InPO (C2/m)

This crystal was built from InSbS (C2/m) by replacing Sb by P, then replacing S by O.

Method
The geometry is from r2SCAN+D3(BJ) (VASP, 520 eV cutoff) under symmetry constraints. Single-point runs followed with G0W0@r2SCAN (VASP). Values from rev-vdW-DF2 (VASP) follow a separate relaxation.

Computing times, on virtual CPUs of a shared Intel Xeon server
Method | k-points | One run
r2SCAN+D3(BJ) (VASP) | 7×7×4 | not given
r2SCAN+D3(BJ) (GPAW) | 7×7×4 | 5 min on 8 CPUs
rev-vdW-DF2 (VASP) | 7×7×4 | not given
r2SCAN (GPAW) | 7×7×4 | 7 min on 4 CPUs
rMGGAC (VASP) | 7×7×4 | not given
HSE06+D3(BJ) (VASP) | 5×5×3 | not given
G0W0@r2SCAN (VASP) | 5×5×2 | not given
evGW0@r2SCAN (VASP) | 4×4×2 | not given
One run is the wall time to compute the 6-atom cell from scratch, at fixed geometry with those k-points, plus any analysis of its bands, orbitals and charges, which differs between methods. Semilocal runs correct the energies, forces and stresses of HSE06+D3(BJ) (VASP) for a coarse k-mesh, and a single run's time leaves them out.

The cell's proportions changed by 35% as it relaxed. A machine-learned potential finds that this structure, once disturbed, distorts and gains at least 203 meV per atom. The G0W0@r2SCAN k-mesh misses a band edge, which was reached by a step of 0.17 eV along the r2SCAN+D3(BJ) bands. The formation energy's elemental references include orthorhombic P.

Properties
Band gap (eV): r2SCAN+D3(BJ) gives 0.66, G0W0@r2SCAN gives 1.28, rev-vdW-DF2 gives 0.33
Formation energy (eV/atom): r2SCAN+D3(BJ) gives −0.821, rev-vdW-DF2 gives −0.746
Volume per atom (Å³): r2SCAN+D3(BJ) gives 19.07, rev-vdW-DF2 gives 19.39
Harmonic-mean electron mass (m_e): r2SCAN+D3(BJ) gives 0.250, rev-vdW-DF2 gives 0.219

In r2SCAN+D3(BJ) the gap is indirect; the valence edge is mainly P p and O p. The self-consistent evGW0@r2SCAN in the program VASP gives a band gap of 1.35 eV. The machine-learned potential MACE-MPA-0+D3(BJ) has no result, as it relaxes the crystal to another structure.

Stability
At 0 K, rev-vdW-DF2 finds it unstable against strain.

Structure
The crystal is monoclinic, C2/m (No. 12), with a = 9.659 Å, b = 3.363 Å, c = 8.030 Å, β = 118.7°. Its sites are O 4i (0.380, 0, 0.050); In 4i (0.200, 0, 0.132); P 4i (0.166, 0, 0.424).